Relaxed structures: Pb2SnSeS2

In Pb2SnSeS2, every Sn atom was replaced by Zn, Pt or Hg. Each began in the structure of Pb2SnSeS2, and the atoms and the lattice relaxed within its symmetry.

Pb2SnSeS2 (C2/c), relaxed in PBEsol (our DFT code):
{"group": "C2/c", "cell": {"a": 7.247, "b": 12.584, "c": 7.252, "beta": 109.62}, "sites": [["Pb", "8f", 0.2405, 0.4142, 0.5011], ["S", "4e", 0, 0.2459, 0.25], ["S", "4e", 0, 0.4097, 0.75], ["Se", "4e", 0, 0.0851, 0.75], ["Sn", "4c", 0.25, 0.25, 0]]}

Pb2SnSeS2 (C2/c), relaxed in r2SCAN (our DFT code):
{"group": "C2/c", "cell": {"a": 7.335, "b": 12.74, "c": 7.342, "beta": 109.63}, "sites": [["Pb", "8f", 0.2415, 0.4139, 0.5029], ["S", "4e", 0, 0.2458, 0.25], ["S", "4e", 0, 0.4096, 0.75], ["Se", "4e", 0, 0.0851, 0.75], ["Sn", "4c", 0.25, 0.25, 0]]}

Pb2SnSeS2 (C2/c), relaxed in HSE06 (our DFT code):
{"group": "C2/c", "cell": {"a": 7.331, "b": 12.729, "c": 7.336, "beta": 109.61}, "sites": [["Pb", "8f", 0.2418, 0.4138, 0.5035], ["S", "4e", 0, 0.2459, 0.25], ["S", "4e", 0, 0.4099, 0.75], ["Se", "4e", 0, 0.0849, 0.75], ["Sn", "4c", 0.25, 0.25, 0]]}

Pb2SnSeS2 (C2/c), relaxed in vdW-DF-cx (SIESTA):
{"group": "C2/c", "cell": {"a": 7.325, "b": 12.71, "c": 7.331, "beta": 109.59}, "sites": [["Pb", "8f", 0.2398, 0.4141, 0.5], ["S", "4e", 0, 0.2461, 0.25], ["S", "4e", 0, 0.4109, 0.75], ["Se", "4e", 0, 0.0844, 0.75], ["Sn", "4c", 0.25, 0.25, 0]]}

Pb2ZnSeS2 (C2/c), unstable to distortion according to a learned potential, relaxed in r2SCAN (our DFT code):
{"group": "C2/c", "cell": {"a": 6.967, "b": 13.113, "c": 7.102, "beta": 115.09}, "sites": [["Pb", "8f", 0.236, 0.4115, 0.5001], ["S", "4e", 0, 0.2304, 0.25], ["S", "4e", 0, 0.3542, 0.75], ["Se", "4e", 0, 0.0855, 0.75], ["Zn", "4c", 0.25, 0.25, 0]]}

Pb2ZnSeS2 (C2/c), unstable to distortion according to a learned potential, relaxed in HSE06 (our DFT code):
{"group": "C2/c", "cell": {"a": 6.973, "b": 13.11, "c": 7.114, "beta": 114.95}, "sites": [["Pb", "8f", 0.2376, 0.4109, 0.5015], ["S", "4e", 0, 0.2303, 0.25], ["S", "4e", 0, 0.3546, 0.75], ["Se", "4e", 0, 0.0844, 0.75], ["Zn", "4c", 0.25, 0.25, 0]]}

Pb2ZnSeS2 (C2/c), unstable to distortion according to a learned potential, relaxed in vdW-DF-cx (SIESTA):
{"group": "C2/c", "cell": {"a": 6.933, "b": 12.795, "c": 7.064, "beta": 114.15}, "sites": [["Pb", "8f", 0.2324, 0.4152, 0.4964], ["S", "4e", 0, 0.2344, 0.25], ["S", "4e", 0, 0.3636, 0.75], ["Se", "4e", 0, 0.0946, 0.75], ["Zn", "4c", 0.25, 0.25, 0]]}

Pb2PtSeS2 (C2/c), unstable to distortion according to a learned potential, relaxed in r2SCAN (our DFT code):
{"group": "C2/c", "cell": {"a": 6.814, "b": 13.607, "c": 6.829, "beta": 114.67}, "sites": [["Pb", "8f", 0.2384, 0.4106, 0.5064], ["Pt", "4c", 0.25, 0.25, 0], ["S", "4e", 0, 0.2461, 0.25], ["S", "4e", 0, 0.3588, 0.75], ["Se", "4e", 0, 0.1231, 0.75]]}

Pb2PtSeS2 (C2/c), unstable to distortion according to a learned potential, relaxed in HSE06 (our DFT code):
{"group": "C2/c", "cell": {"a": 6.796, "b": 13.701, "c": 6.811, "beta": 114.93}, "sites": [["Pb", "8f", 0.2397, 0.409, 0.5083], ["Pt", "4c", 0.25, 0.25, 0], ["S", "4e", 0, 0.2471, 0.25], ["S", "4e", 0, 0.3576, 0.75], ["Se", "4e", 0, 0.1253, 0.75]]}

Pb2PtSeS2 (C2/c), unstable to distortion according to a learned potential, relaxed in vdW-DF-cx (SIESTA):
{"group": "C2/c", "cell": {"a": 6.773, "b": 13.31, "c": 6.778, "beta": 113.69}, "sites": [["Pb", "8f", 0.2321, 0.4172, 0.4996], ["Pt", "4c", 0.25, 0.25, 0], ["S", "4e", 0, 0.2425, 0.25], ["S", "4e", 0, 0.3603, 0.75], ["Se", "4e", 0, 0.1179, 0.75]]}

Pb2HgSeS2 (C2/c), relaxed in r2SCAN (our DFT code):
{"group": "C2/c", "cell": {"a": 7.381, "b": 13.28, "c": 7.226, "beta": 114.28}, "sites": [["Hg", "4c", 0.25, 0.25, 0], ["Pb", "8f", 0.2353, 0.4109, 0.5106], ["S", "4e", 0, 0.271, 0.25], ["S", "4e", 0, 0.435, 0.75], ["Se", "4e", 0, 0.1267, 0.75]]}

Pb2HgSeS2 (C2/c), relaxed in HSE06 (our DFT code):
{"group": "C2/c", "cell": {"a": 7.391, "b": 13.322, "c": 7.24, "beta": 114.38}, "sites": [["Hg", "4c", 0.25, 0.25, 0], ["Pb", "8f", 0.2333, 0.4106, 0.5083], ["S", "4e", 0, 0.2718, 0.25], ["S", "4e", 0, 0.4365, 0.75], ["Se", "4e", 0, 0.1287, 0.75]]}

Pb2HgSeS2 (C2/c), relaxed in vdW-DF-cx (SIESTA):
{"group": "C2/c", "cell": {"a": 7.272, "b": 12.317, "c": 7.242, "beta": 110.83}, "sites": [["Hg", "4c", 0.25, 0.25, 0], ["Pb", "8f", 0.2389, 0.4144, 0.5034], ["S", "4e", 0, 0.2511, 0.25], ["S", "4e", 0, 0.4074, 0.75], ["Se", "4e", 0, 0.1045, 0.75]]}

Pb2ZnSeS2 (C2/c), held on the lattice of Pb2SnSeS2, relaxed in PBEsol (our DFT code):
{"group": "C2/c", "cell": {"a": 7.241, "b": 12.572, "c": 7.246, "beta": 109.63}, "sites": [["Pb", "8f", 0.2322, 0.4116, 0.4941], ["S", "4e", 0, 0.2576, 0.25], ["S", "4e", 0, 0.4153, 0.75], ["Se", "4e", 0, 0.1358, 0.75], ["Zn", "4c", 0.25, 0.25, 0]]}

Pb2ZnSeS2 (C2/c), held on the lattice of Pb2SnSeS2, relaxed in r2SCAN (our DFT code):
{"group": "C2/c", "cell": {"a": 7.335, "b": 12.745, "c": 7.343, "beta": 109.65}, "sites": [["Pb", "8f", 0.2296, 0.4112, 0.4905], ["S", "4e", 0, 0.2615, 0.25], ["S", "4e", 0, 0.4222, 0.75], ["Se", "4e", 0, 0.1418, 0.75], ["Zn", "4c", 0.25, 0.25, 0]]}

Pb2ZnSeS2 (C2/c), held on the lattice of Pb2SnSeS2, relaxed in HSE06 (our DFT code):
{"group": "C2/c", "cell": {"a": 7.331, "b": 12.735, "c": 7.338, "beta": 109.63}, "sites": [["Pb", "8f", 0.2283, 0.4107, 0.4893], ["S", "4e", 0, 0.2615, 0.25], ["S", "4e", 0, 0.4233, 0.75], ["Se", "4e", 0, 0.1417, 0.75], ["Zn", "4c", 0.25, 0.25, 0]]}

Pb2ZnSeS2 (C2/c), held on the lattice of Pb2SnSeS2, relaxed in vdW-DF-cx (SIESTA):
{"group": "C2/c", "cell": {"a": 7.326, "b": 12.707, "c": 7.33, "beta": 109.59}, "sites": [["Pb", "8f", 0.2347, 0.4129, 0.4968], ["S", "4e", 0, 0.2551, 0.25], ["S", "4e", 0, 0.4087, 0.75], ["Se", "4e", 0, 0.1304, 0.75], ["Zn", "4c", 0.25, 0.25, 0]]}
